Relaxed structures: Pb4H6Cl10Si4

A uniaxial stress strained Pb4H6Cl10Si4 along [100]. Positive strain is tensile. The atoms and the rest of the lattice relaxed, so that the only stress is the imposed one.

Pb4H6Cl10Si4 (P-1), relaxed in r2SCAN+D3(BJ):
{"group": "P-1", "cell": {"a": 6.8, "b": 9.557, "c": 9.793, "alpha": 89.56, "beta": 75.68, "gamma": 86.58}, "sites": [["Cl", "2i", 0.0314, 0.6053, 0.1473], ["Cl", "2i", 0.0718, 0.9513, 0.298], ["Cl", "2i", 0.2047, 0.8822, 0.894], ["Cl", "2i", 0.2627, 0.2118, 0.0944], ["Cl", "2i", 0.4423, 0.4894, 0.8254], ["H", "2i", 0.0225, 0.647, 0.4613], ["H", "2i", 0.3187, 0.1761, 0.4167], ["H", "2i", 0.4476, 0.0731, 0.6589], ["Pb", "2i", 0.1855, 0.6781, 0.5728], ["Pb", "2i", 0.4143, 0.2241, 0.5605], ["Si", "2i", 0.0011, 0.1455, 0.2235], ["Si", "2i", 0.233, 0.4443, 0.7122]]}

Pb4H6Cl10Si4 (P-1), relaxed in HSE06+D3(BJ):
{"group": "P-1", "cell": {"a": 6.679, "b": 9.483, "c": 9.698, "alpha": 89.77, "beta": 75.37, "gamma": 87.07}, "sites": [["Cl", "2i", 0.0365, 0.6081, 0.1454], ["Cl", "2i", 0.08, 0.9525, 0.2982], ["Cl", "2i", 0.2074, 0.8843, 0.89], ["Cl", "2i", 0.2702, 0.2127, 0.089], ["Cl", "2i", 0.4448, 0.4922, 0.8209], ["H", "2i", 0.0171, 0.6457, 0.4574], ["H", "2i", 0.3207, 0.1749, 0.4135], ["H", "2i", 0.4472, 0.0727, 0.6592], ["Pb", "2i", 0.1788, 0.6752, 0.572], ["Pb", "2i", 0.4173, 0.2223, 0.558], ["Si", "2i", 0.0064, 0.1465, 0.2235], ["Si", "2i", 0.2306, 0.4418, 0.71]]}

Pb4H6Cl10Si4 (P-1), -1.2% uniaxial strain along [100], relaxed in r2SCAN+D3(BJ):
{"group": "P-1", "cell": {"a": 6.718, "b": 9.567, "c": 9.81, "alpha": 89.77, "beta": 75.62, "gamma": 86.86}, "sites": [["Cl", "2i", 0.0358, 0.6061, 0.1462], ["Cl", "2i", 0.0759, 0.9523, 0.2963], ["Cl", "2i", 0.2072, 0.8829, 0.8927], ["Cl", "2i", 0.2668, 0.2124, 0.0914], ["Cl", "2i", 0.4439, 0.4902, 0.8236], ["H", "2i", 0.0167, 0.6463, 0.4625], ["H", "2i", 0.3187, 0.1741, 0.4163], ["H", "2i", 0.447, 0.0735, 0.6593], ["Pb", "2i", 0.1826, 0.6774, 0.5734], ["Pb", "2i", 0.4131, 0.2238, 0.5605], ["Si", "2i", 0.0035, 0.1459, 0.2225], ["Si", "2i", 0.2305, 0.444, 0.7119]]}

Pb4H6Cl10Si4 (P-1), -1.2% uniaxial strain along [100], relaxed in rVV10:
{"group": "P-1", "cell": {"a": 6.672, "b": 9.539, "c": 9.721, "alpha": 89.53, "beta": 76.19, "gamma": 87.48}, "sites": [["Cl", "2i", 0.0492, 0.603, 0.1395], ["Cl", "2i", 0.079, 0.945, 0.2929], ["Cl", "2i", 0.2096, 0.8829, 0.8972], ["Cl", "2i", 0.2742, 0.2132, 0.089], ["Cl", "2i", 0.4458, 0.4879, 0.826], ["H", "2i", 0.0044, 0.3579, 0.5339], ["H", "2i", 0.3235, 0.1611, 0.4106], ["H", "2i", 0.4467, 0.0554, 0.662], ["Pb", "2i", 0.1923, 0.6848, 0.5586], ["Pb", "2i", 0.3834, 0.212, 0.5738], ["Si", "2i", 0.0047, 0.1471, 0.2228], ["Si", "2i", 0.2193, 0.4492, 0.7148]]}

Pb4H6Cl10Si4 (P-1), -1.2% uniaxial strain along [100], relaxed in HSE06+D3(BJ):
{"group": "P-1", "cell": {"a": 6.612, "b": 9.497, "c": 9.715, "alpha": 89.94, "beta": 75.22, "gamma": 87.37}, "sites": [["Cl", "2i", 0.04, 0.6087, 0.1444], ["Cl", "2i", 0.0823, 0.9537, 0.2967], ["Cl", "2i", 0.2096, 0.8848, 0.8893], ["Cl", "2i", 0.2735, 0.213, 0.0859], ["Cl", "2i", 0.4463, 0.4933, 0.8196], ["H", "2i", 0.0122, 0.6448, 0.4595], ["H", "2i", 0.3183, 0.1721, 0.4158], ["H", "2i", 0.4489, 0.0739, 0.6605], ["Pb", "2i", 0.1764, 0.6745, 0.5731], ["Pb", "2i", 0.417, 0.222, 0.559], ["Si", "2i", 0.008, 0.1471, 0.2222], ["Si", "2i", 0.2291, 0.4415, 0.7101]]}

Pb4H6Cl10Si4 (P-1), -2.4% uniaxial strain along [100], relaxed in r2SCAN+D3(BJ):
{"group": "P-1", "cell": {"a": 6.636, "b": 9.596, "c": 9.833, "alpha": 90.02, "beta": 104.96, "gamma": 92.77}, "sites": [["Cl", "2i", 0.0407, 0.3926, 0.856], ["Cl", "2i", 0.0816, 0.0458, 0.7062], ["Cl", "2i", 0.208, 0.1167, 0.1093], ["Cl", "2i", 0.2748, 0.7882, 0.9153], ["Cl", "2i", 0.4452, 0.5071, 0.18], ["H", "2i", 0.0116, 0.3547, 0.5366], ["H", "2i", 0.3168, 0.829, 0.5812], ["H", "2i", 0.4469, 0.924, 0.3388], ["Pb", "2i", 0.1763, 0.3243, 0.4244], ["Pb", "2i", 0.4148, 0.7766, 0.4397], ["Si", "2i", 0.0091, 0.8535, 0.7799], ["Si", "2i", 0.2281, 0.5568, 0.2886]]}

Pb4H6Cl10Si4 (P-1), -2.4% uniaxial strain along [100], relaxed in rVV10:
{"group": "P-1", "cell": {"a": 6.591, "b": 9.574, "c": 9.756, "alpha": 89.8, "beta": 75.48, "gamma": 87.89}, "sites": [["Cl", "2i", 0.0544, 0.6039, 0.1377], ["Cl", "2i", 0.0859, 0.9473, 0.2888], ["Cl", "2i", 0.2108, 0.8832, 0.8951], ["Cl", "2i", 0.2818, 0.2135, 0.0809], ["Cl", "2i", 0.447, 0.4923, 0.822], ["H", "2i", 0.012, 0.359, 0.5318], ["H", "2i", 0.3242, 0.1558, 0.4151], ["H", "2i", 0.4466, 0.0595, 0.6681], ["Pb", "2i", 0.1855, 0.6837, 0.5608], ["Pb", "2i", 0.3859, 0.2119, 0.5755], ["Si", "2i", 0.0106, 0.1477, 0.2196], ["Si", "2i", 0.2171, 0.4491, 0.7139]]}

Pb4H6Cl10Si4 (P-1), -2.4% uniaxial strain along [100], relaxed in HSE06+D3(BJ):
{"group": "P-1", "cell": {"a": 6.533, "b": 9.532, "c": 9.751, "alpha": 90.22, "beta": 105.52, "gamma": 92.19}, "sites": [["Cl", "2i", 0.0466, 0.39, 0.8574], ["Cl", "2i", 0.0895, 0.0437, 0.7071], ["Cl", "2i", 0.2112, 0.1147, 0.1133], ["Cl", "2i", 0.2807, 0.7864, 0.9221], ["Cl", "2i", 0.446, 0.5029, 0.1844], ["H", "2i", 0.0041, 0.3558, 0.5381], ["H", "2i", 0.3206, 0.832, 0.5825], ["H", "2i", 0.4467, 0.9228, 0.3357], ["Pb", "2i", 0.1697, 0.3267, 0.4254], ["Pb", "2i", 0.4176, 0.7781, 0.4404], ["Si", "2i", 0.0135, 0.8519, 0.7807], ["Si", "2i", 0.2255, 0.5583, 0.2909]]}

Pb4H6Cl10Si4 (P-1), -3.6% uniaxial strain along [100], relaxed in r2SCAN+D3(BJ):
{"group": "P-1", "cell": {"a": 6.553, "b": 9.614, "c": 9.929, "alpha": 90.35, "beta": 106.73, "gamma": 92.21}, "sites": [["Cl", "2i", 0.0495, 0.3913, 0.8604], ["Cl", "2i", 0.0981, 0.0433, 0.7138], ["Cl", "2i", 0.2056, 0.1159, 0.1148], ["Cl", "2i", 0.2895, 0.7871, 0.9284], ["Cl", "2i", 0.4469, 0.5036, 0.1903], ["H", "2i", 0.0066, 0.3558, 0.5351], ["H", "2i", 0.3186, 0.8302, 0.5829], ["H", "2i", 0.438, 0.9235, 0.341], ["Pb", "2i", 0.1665, 0.3252, 0.4218], ["Pb", "2i", 0.4139, 0.7773, 0.4425], ["Si", "2i", 0.0218, 0.8526, 0.7846], ["Si", "2i", 0.2226, 0.5572, 0.2908]]}

Pb4H6Cl10Si4 (P-1), -3.6% uniaxial strain along [100], relaxed in rVV10:
{"group": "P-1", "cell": {"a": 6.516, "b": 9.605, "c": 9.947, "alpha": 90.21, "beta": 108.18, "gamma": 91.36}, "sites": [["Cl", "2i", 0.0673, 0.3982, 0.8688], ["Cl", "2i", 0.1131, 0.0493, 0.7276], ["Cl", "2i", 0.2013, 0.1196, 0.1122], ["Cl", "2i", 0.31, 0.7848, 0.9437], ["Cl", "2i", 0.4507, 0.498, 0.1989], ["H", "2i", 0.0217, 0.641, 0.4724], ["H", "2i", 0.3277, 0.8562, 0.5766], ["H", "2i", 0.4304, 0.9323, 0.32], ["Pb", "2i", 0.1683, 0.3151, 0.4346], ["Pb", "2i", 0.3873, 0.789, 0.4243], ["Si", "2i", 0.0348, 0.8507, 0.7908], ["Si", "2i", 0.2108, 0.5493, 0.2914]]}

Pb4H6Cl10Si4 (P-1), -3.6% uniaxial strain along [100], relaxed in HSE06+D3(BJ):
{"group": "P-1", "cell": {"a": 6.455, "b": 9.551, "c": 9.882, "alpha": 90.54, "beta": 107.83, "gamma": 91.59}, "sites": [["Cl", "2i", 0.0567, 0.3891, 0.8624], ["Cl", "2i", 0.1093, 0.0408, 0.7167], ["Cl", "2i", 0.2062, 0.1145, 0.1193], ["Cl", "2i", 0.2997, 0.7856, 0.9382], ["Cl", "2i", 0.4479, 0.498, 0.1973], ["H", "2i", 0.0026, 0.6434, 0.4652], ["H", "2i", 0.3228, 0.835, 0.5821], ["H", "2i", 0.4361, 0.9211, 0.3358], ["Pb", "2i", 0.1575, 0.3273, 0.4217], ["Pb", "2i", 0.4176, 0.779, 0.4429], ["Si", "2i", 0.0297, 0.8508, 0.787], ["Si", "2i", 0.2196, 0.5583, 0.2936]]}

Pb4H6Cl10Si4 (P-1), -3.6% uniaxial strain along [100], other dimensions held, relaxed in r2SCAN+D3(BJ):
{"group": "P-1", "cell": {"a": 6.555, "b": 9.542, "c": 9.768, "alpha": 89.54, "beta": 76.63, "gamma": 86.64}, "sites": [["Cl", "2i", 0.0379, 0.6077, 0.1449], ["Cl", "2i", 0.0791, 0.9509, 0.2959], ["Cl", "2i", 0.2134, 0.8822, 0.8935], ["Cl", "2i", 0.2708, 0.2119, 0.0901], ["Cl", "2i", 0.4512, 0.4882, 0.8246], ["H", "2i", 0.0084, 0.6454, 0.4623], ["H", "2i", 0.3129, 0.1716, 0.4181], ["H", "2i", 0.4533, 0.0705, 0.6601], ["Pb", "2i", 0.1791, 0.6767, 0.5744], ["Pb", "2i", 0.4142, 0.2214, 0.5618], ["Si", "2i", 0.0051, 0.146, 0.2218], ["Si", "2i", 0.2305, 0.4419, 0.7127]]}

Pb4H6Cl10Si4 (P-1), -3.6% uniaxial strain along [100], other dimensions held, relaxed in rVV10:
{"group": "P-1", "cell": {"a": 6.509, "b": 9.531, "c": 9.674, "alpha": 89.43, "beta": 76.6, "gamma": 87.4}, "sites": [["Cl", "2i", 0.0523, 0.6056, 0.1368], ["Cl", "2i", 0.088, 0.9448, 0.2899], ["Cl", "2i", 0.2148, 0.8832, 0.8963], ["Cl", "2i", 0.2812, 0.2132, 0.0818], ["Cl", "2i", 0.4524, 0.4895, 0.8248], ["H", "2i", 0.011, 0.3596, 0.5363], ["H", "2i", 0.3178, 0.1609, 0.4123], ["H", "2i", 0.4484, 0.0529, 0.6635], ["Pb", "2i", 0.1851, 0.6833, 0.5615], ["Pb", "2i", 0.388, 0.2104, 0.574], ["Si", "2i", 0.0107, 0.147, 0.2201], ["Si", "2i", 0.2188, 0.4466, 0.715]]}

Pb4H6Cl10Si4 (P-1), -3.6% uniaxial strain along [100], other dimensions held, relaxed in HSE06+D3(BJ):
{"group": "P-1", "cell": {"a": 6.451, "b": 9.478, "c": 9.681, "alpha": 89.8, "beta": 76.16, "gamma": 87.06}, "sites": [["Cl", "2i", 0.0419, 0.6104, 0.1433], ["Cl", "2i", 0.0886, 0.9521, 0.2953], ["Cl", "2i", 0.2157, 0.8846, 0.8889], ["Cl", "2i", 0.2777, 0.2124, 0.0832], ["Cl", "2i", 0.453, 0.4926, 0.8195], ["H", "2i", 0.0032, 0.6441, 0.4587], ["H", "2i", 0.3156, 0.1712, 0.415], ["H", "2i", 0.452, 0.0711, 0.6603], ["Pb", "2i", 0.1712, 0.6742, 0.5739], ["Pb", "2i", 0.4181, 0.2203, 0.559], ["Si", "2i", 0.0112, 0.1468, 0.2214], ["Si", "2i", 0.2286, 0.4401, 0.7101]]}
